Relaxed structures: In3GaAl2N6

One point defect at a time was put into In3GaAl2N6: N vacancy (site 2 of 6); H interstitial. The perfect cell has 36 atoms. Its lattice was held, and the atoms relaxed.

A neutral N vacancy (site 2 of 6) in In3GaAl2N6 (P3m1), 36-atom cell, relaxed in r2SCAN (VASP):
{"group": "P31m", "cell": {"a": 5.775, "c": 16.371}, "sites": [["Al", "1a", 0, 0, 0.9984], ["Al", "2b", "1/3", "2/3", 0.9971], ["Al", "3c", 0, 0.6682, 0.8517], ["Ga", "3c", 0, 0.6572, 0.15], ["In", "1a", 0, 0, 0.3202], ["In", "1a", 0, 0, 0.685], ["In", "2b", "1/3", "2/3", 0.3193], ["In", "2b", "1/3", "2/3", 0.6858], ["In", "3c", 0, 0.6662, 0.5026], ["N", "1a", 0, 0, 0.4504], ["N", "1a", 0, 0, 0.8212], ["N", "2b", "1/3", "2/3", 0.1121], ["N", "2b", "1/3", "2/3", 0.4496], ["N", "2b", "1/3", "2/3", 0.8226], ["N", "3c", 0, 0.666, 0.6345], ["N", "3c", 0, 0.6681, 0.2661], ["N", "3c", 0, 0.6692, 0.9676]]}

A neutral N vacancy (site 2 of 6) in In3GaAl2N6 (P3m1), 36-atom cell, relaxed in PBEsol (Quantum ESPRESSO):
{"group": "P31m", "cell": {"a": 5.761, "c": 16.325}, "sites": [["Al", "1a", 0, 0, 0.001], ["Al", "2b", "1/3", "2/3", 0.0031], ["Al", "3c", 0, 0.3315, 0.1493], ["Ga", "3c", 0, 0.3421, 0.8493], ["In", "1a", 0, 0, 0.3158], ["In", "1a", 0, 0, 0.679], ["In", "2b", "1/3", "2/3", 0.3148], ["In", "2b", "1/3", "2/3", 0.6801], ["In", "3c", 0, 0.334, 0.4974], ["N", "1a", 0, 0, 0.1801], ["N", "1a", 0, 0, 0.5492], ["N", "2b", "1/3", "2/3", 0.1785], ["N", "2b", "1/3", "2/3", 0.5502], ["N", "2b", "1/3", "2/3", 0.8872], ["N", "3c", 0, 0.3307, 0.0325], ["N", "3c", 0, 0.3317, 0.7329], ["N", "3c", 0, 0.3341, 0.366]]}

A neutral H interstitial in In3GaAl2N6 (P3m1), 36-atom cell, relaxed in r2SCAN (VASP):
37
Lattice="0 5.7751 0 -5.0014 2.8875 0 0 0 16.3714" pbc="T T T"
H -1.667 2.502 0.101
N -1.667 0.965 1.722
N -3.338 3.859 1.764
N -4.997 6.747 1.764
Ga -4.977 2.894 2.43
Ga -1.667 2.918 2.423
Ga -3.359 5.782 2.43
N -0.002 0.009 4.316
N -1.667 2.891 4.307
N -3.332 5.785 4.316
In -1.667 0.971 5.182
In -3.333 3.858 5.18
In -0.002 3.858 5.18
N -1.667 0.976 7.3
N -3.334 3.863 7.3
N 0 3.863 7.3
In -0.001 0.014 8.158
In -1.667 2.9 8.158
In -3.333 5.789 8.158
N -0.005 0.022 10.316
N -1.667 2.901 10.315
N -3.329 5.797 10.316
In -3.334 3.868 11.128
In 0 3.869 11.128
In -1.667 0.983 11.15
N -3.333 3.869 13.381
N -0.002 3.869 13.381
N -1.667 0.993 13.451
Al -4.989 2.905 13.821
Al -1.667 2.92 13.83
Al -3.346 5.793 13.821
N -4.958 2.87 15.727
N -1.667 3.216 15.731
N -3.377 5.757 15.727
Al -3.439 3.919 16.271
Al -1.667 6.25 16.321
Al -4.896 6.806 16.271

A neutral H interstitial in In3GaAl2N6 (P3m1), 36-atom cell, relaxed in PBEsol (Quantum ESPRESSO):
37
Lattice="0 5.7609 0 -4.9891 2.8805 0 0 0 16.3249" pbc="T T T"
H -1.663 2.506 0.184
N -1.663 0.983 1.717
N -3.328 3.861 1.768
N -4.987 6.741 1.768
Ga -4.97 2.9 2.423
Ga -1.663 2.924 2.431
Ga -3.346 5.781 2.423
N -0.004 0.02 4.312
N -1.663 2.894 4.315
N -3.323 5.781 4.312
In -1.663 0.976 5.178
In -3.328 3.859 5.172
In -4.988 6.74 5.172
N -1.663 0.973 7.287
N -3.327 3.855 7.284
N -4.988 6.735 7.284
In 0 0.014 8.137
In -1.663 2.894 8.132
In -3.326 5.775 8.137
N -0.004 0.012 10.284
N -1.663 2.885 10.277
N -3.322 5.773 10.284
In -1.663 0.973 11.109
In -3.323 3.849 11.089
In -0.003 3.849 11.089
N -3.32 3.842 13.328
N -0.007 3.842 13.328
N -1.663 0.973 13.39
Al -4.976 2.883 13.759
Al -1.663 2.889 13.781
Al -3.339 5.763 13.759
N -4.946 2.865 15.67
N -1.663 3.168 15.695
N -3.37 5.745 15.67
Al -3.426 3.909 16.22
Al -1.663 6.279 16.246
Al -4.889 6.79 16.22
